Relaxed structures: Mg2Hg5S7

Shear strain was applied to Mg2Hg5S7 between [0001] and [1-100]. The strain is the decrease of the right angle between them, in hundredths of a radian. Indices refer to the conventional cell of the ordered crystal (R3m). On the cubic axes of the simpler crystal in which Mg and Hg aren't told apart, [0001] is of the type <111> and [1-100] is of the type <211>. Only the atoms relaxed in the strained cells.

Mg2Hg5S7 (R3m), relaxed in PBEsol:
{"group": "R3m", "cell": {"a": 4.122, "c": 69.996}, "sites": [["Hg", "3a", 0, 0, 0.0013], ["Hg", "3a", 0, 0, 0.1436], ["Hg", "3a", 0, 0, 0.2856], ["Hg", "3a", 0, 0, 0.428], ["Hg", "3a", 0, 0, 0.5703], ["Mg", "3a", 0, 0, 0.714], ["Mg", "3a", 0, 0, 0.8563], ["S", "3a", 0, 0, 0.0377], ["S", "3a", 0, 0, 0.18], ["S", "3a", 0, 0, 0.322], ["S", "3a", 0, 0, 0.4643], ["S", "3a", 0, 0, 0.6065], ["S", "3a", 0, 0, 0.7491], ["S", "3a", 0, 0, 0.8913]]}

Mg2Hg5S7 (R3m), relaxed in r2SCAN:
{"group": "R3m", "cell": {"a": 4.144, "c": 70.714}, "sites": [["Hg", "3a", 0, 0, 0.4297], ["Hg", "3a", 0, 0, 0.5719], ["Hg", "3a", 0, 0, 0.7143], ["Hg", "3a", 0, 0, 0.8563], ["Hg", "3a", 0, 0, 0.9985], ["Mg", "3a", 0, 0, 0.1437], ["Mg", "3a", 0, 0, 0.2859], ["S", "3a", 0, 0, 0.109], ["S", "3a", 0, 0, 0.2512], ["S", "3a", 0, 0, 0.3936], ["S", "3a", 0, 0, 0.5358], ["S", "3a", 0, 0, 0.678], ["S", "3a", 0, 0, 0.8199], ["S", "3a", 0, 0, 0.9621]]}

Mg2Hg5S7 (R3m), +1.5% shear strain between [0001] and [1-100], relaxed in HSE06:
{"group": "Cm", "cell": {"a": 7.176, "b": 4.143, "c": 23.631, "beta": 94.95}, "sites": [["Hg", "2a", 0.073, 0.5, 0.7159], ["Hg", "2a", 0.2157, 0.5, 0.1429], ["Hg", "2a", 0.3577, 0.5, 0.569], ["Hg", "2a", 0.4308, 0, 0.2891], ["Hg", "2a", 0.4997, 0.5, 0.9958], ["Mg", "2a", 0.1435, 0, 0.4308], ["Mg", "2a", 0.2856, 0, 0.8576], ["S", "2a", 0.0352, 0.5, 0.6073], ["S", "2a", 0.1082, 0, 0.3266], ["S", "2a", 0.1773, 0.5, 0.0341], ["S", "2a", 0.2503, 0, 0.7534], ["S", "2a", 0.3189, 0.5, 0.4602], ["S", "2a", 0.393, 0, 0.1805], ["S", "2a", 0.461, 0.5, 0.8869]]}

Mg2Hg5S7 (R3m), +1.5% shear strain between [0001] and [1-100], relaxed in PBEsol:
{"group": "Cm", "cell": {"a": 7.14, "b": 4.122, "c": 23.418, "beta": 94.97}, "sites": [["Hg", "2a", 0.0001, 0, 0.996], ["Hg", "2a", 0.0729, 0.5, 0.716], ["Hg", "2a", 0.2157, 0.5, 0.1431], ["Hg", "2a", 0.3581, 0.5, 0.5693], ["Hg", "2a", 0.4305, 0, 0.2892], ["Mg", "2a", 0.1436, 0, 0.4311], ["Mg", "2a", 0.2858, 0, 0.8579], ["S", "2a", 0.0354, 0.5, 0.6072], ["S", "2a", 0.1077, 0, 0.326], ["S", "2a", 0.1774, 0.5, 0.0341], ["S", "2a", 0.25, 0, 0.7528], ["S", "2a", 0.3189, 0.5, 0.4601], ["S", "2a", 0.3929, 0, 0.1804], ["S", "2a", 0.461, 0.5, 0.8868]]}

Mg2Hg5S7 (R3m), +1.5% shear strain between [0001] and [1-100], relaxed in r2SCAN:
{"group": "Cm", "cell": {"a": 7.179, "b": 4.145, "c": 23.657, "beta": 94.95}, "sites": [["Hg", "2a", 0.0736, 0.5, 0.7158], ["Hg", "2a", 0.216, 0.5, 0.1428], ["Hg", "2a", 0.3577, 0.5, 0.5688], ["Hg", "2a", 0.4314, 0, 0.2892], ["Hg", "2a", 0.4995, 0.5, 0.9955], ["Mg", "2a", 0.1431, 0, 0.431], ["Mg", "2a", 0.2852, 0, 0.8577], ["S", "2a", 0.0351, 0.5, 0.6074], ["S", "2a", 0.1087, 0, 0.327], ["S", "2a", 0.177, 0.5, 0.0341], ["S", "2a", 0.2509, 0, 0.7537], ["S", "2a", 0.3183, 0.5, 0.4598], ["S", "2a", 0.3932, 0, 0.1807], ["S", "2a", 0.4604, 0.5, 0.8864]]}

Mg2Hg5S7 (R3m), +3% shear strain between [0001] and [1-100], relaxed in HSE06:
{"group": "Cm", "cell": {"a": 7.177, "b": 4.143, "c": 23.597, "beta": 94.1}, "sites": [["Hg", "2a", 0.0008, 0, 0.9958], ["Hg", "2a", 0.074, 0.5, 0.7159], ["Hg", "2a", 0.2171, 0.5, 0.1429], ["Hg", "2a", 0.359, 0.5, 0.569], ["Hg", "2a", 0.432, 0, 0.2891], ["Mg", "2a", 0.1434, 0, 0.4308], ["Mg", "2a", 0.2853, 0, 0.8576], ["S", "2a", 0.0346, 0.5, 0.6073], ["S", "2a", 0.1076, 0, 0.3266], ["S", "2a", 0.1765, 0.5, 0.0341], ["S", "2a", 0.2496, 0, 0.7533], ["S", "2a", 0.3178, 0.5, 0.4602], ["S", "2a", 0.3925, 0, 0.1805], ["S", "2a", 0.4597, 0.5, 0.8869]]}

Mg2Hg5S7 (R3m), +3% shear strain between [0001] and [1-100], relaxed in PBEsol:
{"group": "Cm", "cell": {"a": 7.14, "b": 4.122, "c": 23.384, "beta": 94.12}, "sites": [["Hg", "2a", 0.0014, 0, 0.996], ["Hg", "2a", 0.0738, 0.5, 0.716], ["Hg", "2a", 0.217, 0.5, 0.1431], ["Hg", "2a", 0.3597, 0.5, 0.5693], ["Hg", "2a", 0.4313, 0, 0.2892], ["Mg", "2a", 0.1435, 0, 0.4311], ["Mg", "2a", 0.2856, 0, 0.8579], ["S", "2a", 0.0351, 0.5, 0.6072], ["S", "2a", 0.1068, 0, 0.326], ["S", "2a", 0.1768, 0.5, 0.0341], ["S", "2a", 0.2492, 0, 0.7528], ["S", "2a", 0.3177, 0.5, 0.4601], ["S", "2a", 0.3923, 0, 0.1804], ["S", "2a", 0.4598, 0.5, 0.8869]]}

Mg2Hg5S7 (R3m), +3% shear strain between [0001] and [1-100], relaxed in r2SCAN:
{"group": "Cm", "cell": {"a": 7.179, "b": 4.145, "c": 23.623, "beta": 94.09}, "sites": [["Hg", "2a", 0.0004, 0, 0.9955], ["Hg", "2a", 0.0753, 0.5, 0.7158], ["Hg", "2a", 0.2177, 0.5, 0.1428], ["Hg", "2a", 0.359, 0.5, 0.5688], ["Hg", "2a", 0.4331, 0, 0.2892], ["Mg", "2a", 0.1426, 0, 0.431], ["Mg", "2a", 0.2845, 0, 0.8577], ["S", "2a", 0.0344, 0.5, 0.6074], ["S", "2a", 0.1084, 0, 0.327], ["S", "2a", 0.1759, 0.5, 0.0341], ["S", "2a", 0.2505, 0, 0.7537], ["S", "2a", 0.3167, 0.5, 0.4598], ["S", "2a", 0.3928, 0, 0.1807], ["S", "2a", 0.4587, 0.5, 0.8865]]}

Mg2Hg5S7 (R3m), +4.5% shear strain between [0001] and [1-100], relaxed in HSE06:
{"group": "Cm", "cell": {"a": 7.178, "b": 4.143, "c": 23.564, "beta": 93.24}, "sites": [["Hg", "2a", 0.0018, 0, 0.9958], ["Hg", "2a", 0.0751, 0.5, 0.7159], ["Hg", "2a", 0.2186, 0.5, 0.1429], ["Hg", "2a", 0.3602, 0.5, 0.569], ["Hg", "2a", 0.4333, 0, 0.2891], ["Mg", "2a", 0.1433, 0, 0.4308], ["Mg", "2a", 0.285, 0, 0.8576], ["S", "2a", 0.034, 0.5, 0.6073], ["S", "2a", 0.1071, 0, 0.3266], ["S", "2a", 0.1757, 0.5, 0.0341], ["S", "2a", 0.2489, 0, 0.7533], ["S", "2a", 0.3167, 0.5, 0.4602], ["S", "2a", 0.3921, 0, 0.1805], ["S", "2a", 0.4584, 0.5, 0.8869]]}

Mg2Hg5S7 (R3m), +4.5% shear strain between [0001] and [1-100], relaxed in PBEsol:
{"group": "Cm", "cell": {"a": 7.141, "b": 4.122, "c": 23.352, "beta": 93.27}, "sites": [["Hg", "2a", 0.0027, 0, 0.996], ["Hg", "2a", 0.0747, 0.5, 0.716], ["Hg", "2a", 0.2187, 0.5, 0.1431], ["Hg", "2a", 0.3613, 0.5, 0.5692], ["Hg", "2a", 0.4322, 0, 0.2891], ["Mg", "2a", 0.1433, 0, 0.4311], ["Mg", "2a", 0.2853, 0, 0.8579], ["S", "2a", 0.0347, 0.5, 0.6072], ["S", "2a", 0.1059, 0, 0.326], ["S", "2a", 0.1762, 0.5, 0.0342], ["S", "2a", 0.2482, 0, 0.7528], ["S", "2a", 0.3164, 0.5, 0.4601], ["S", "2a", 0.392, 0, 0.1803], ["S", "2a", 0.4584, 0.5, 0.8869]]}

Mg2Hg5S7 (R3m), +4.5% shear strain between [0001] and [1-100], relaxed in r2SCAN:
{"group": "Cm", "cell": {"a": 7.18, "b": 4.145, "c": 23.59, "beta": 93.24}, "sites": [["Hg", "2a", 0.0014, 0, 0.9954], ["Hg", "2a", 0.0769, 0.5, 0.7158], ["Hg", "2a", 0.2196, 0.5, 0.1428], ["Hg", "2a", 0.3602, 0.5, 0.5688], ["Hg", "2a", 0.4349, 0, 0.2891], ["Mg", "2a", 0.1421, 0, 0.431], ["Mg", "2a", 0.2838, 0, 0.8577], ["S", "2a", 0.0335, 0.5, 0.6074], ["S", "2a", 0.1082, 0, 0.327], ["S", "2a", 0.1748, 0.5, 0.0342], ["S", "2a", 0.2501, 0, 0.7537], ["S", "2a", 0.3152, 0.5, 0.4599], ["S", "2a", 0.3925, 0, 0.1807], ["S", "2a", 0.4569, 0.5, 0.8865]]}
